Relaxed structures: PtGaSi

The outermost plane of Ga on both faces of a (101) film of PtGaSi was replaced by Al, In or Sn. The film has 18 atoms in its cell. They relaxed, at the in-plane lattice that an earlier step gave it.

A (101) film of PtGaSi, about 10 Å thick (on the ordered crystal's own axes), relaxed in PBEsol:
18
Lattice="7.1971 0 0 0 4.1001 0 0 0 21.4252" pbc="T T F"
Si 2.603 0 6.542
Ga 6.136 2.05 6.611
Pt 3.66 2.05 7.247
Pt 0.314 0 7.386
Si 1.4 2.05 8.134
Ga 4.958 0 8.202
Si 0.066 0 9.797
Ga 3.726 2.05 9.852
Pt 1.165 2.05 10.556
Pt 5.052 0 10.869
Ga 2.49 0 11.573
Si 6.151 2.05 11.628
Ga 1.258 2.05 13.223
Si 4.816 0 13.291
Pt 5.902 2.05 14.039
Pt 2.557 0 14.178
Ga 0.08 0 14.814
Si 3.613 2.05 14.883

A (101) film of PtGaSi, about 10 Å thick (on the ordered crystal's own axes), with Al for the outermost Ga, relaxed in PBEsol:
18
Lattice="7.1971 0 0 0 4.1001 0 0 0 21.34" pbc="T T F"
Si 2.541 0 6.539
Al 6.116 2.05 6.727
Pt 3.635 2.05 7.224
Pt 0.241 0 7.387
Ga 4.9 0 8.141
Si 1.364 2.05 8.096
Si 0.074 0 9.812
Ga 3.717 2.05 9.836
Pt 1.179 2.05 10.541
Pt 5.037 0 10.799
Ga 2.499 0 11.504
Si 6.142 2.05 11.528
Si 4.852 0 13.244
Ga 1.316 2.05 13.199
Pt 5.975 2.05 13.953
Pt 2.581 0 14.116
Al 0.101 0 14.613
Si 3.675 2.05 14.801

A (101) film of PtGaSi, about 10 Å thick (on the ordered crystal's own axes), with In for the outermost Ga, relaxed in PBEsol:
18
Lattice="7.1971 0 0 0 4.1001 0 0 0 21.34" pbc="T T F"
In 6.097 2.05 6.109
Si 2.607 0 6.524
Pt 3.606 2.05 7.225
Pt 0.327 0 7.303
Si 1.359 2.05 8.112
Ga 4.974 0 8.158
Si 0.065 0 9.715
Ga 3.738 2.05 9.805
Pt 1.15 2.05 10.517
Pt 5.067 0 10.823
Ga 2.478 0 11.535
Si 6.151 2.05 11.625
Si 4.858 0 13.228
Ga 1.242 2.05 13.182
Pt 5.89 2.05 14.037
Pt 2.61 0 14.115
Si 3.609 2.05 14.816
In 0.12 0 15.231

A (101) film of PtGaSi, about 10 Å thick (on the ordered crystal's own axes), with Sn for the outermost Ga, relaxed in PBEsol:
18
Lattice="7.1971 0 0 0 4.1001 0 0 0 21.34" pbc="T T F"
Sn 6.051 2.05 6.183
Si 2.509 0 6.601
Pt 3.549 2.05 7.22
Pt 0.221 0 7.329
Si 1.278 2.05 8.119
Ga 4.899 0 8.17
Si 0.08 0 9.755
Ga 3.724 2.05 9.817
Pt 1.167 2.05 10.542
Pt 5.049 0 10.798
Ga 2.492 0 11.523
Si 6.137 2.05 11.585
Si 4.939 0 13.221
Ga 1.317 2.05 13.17
Pt 5.995 2.05 14.011
Pt 2.668 0 14.12
Si 3.708 2.05 14.739
Sn 0.165 0 15.157
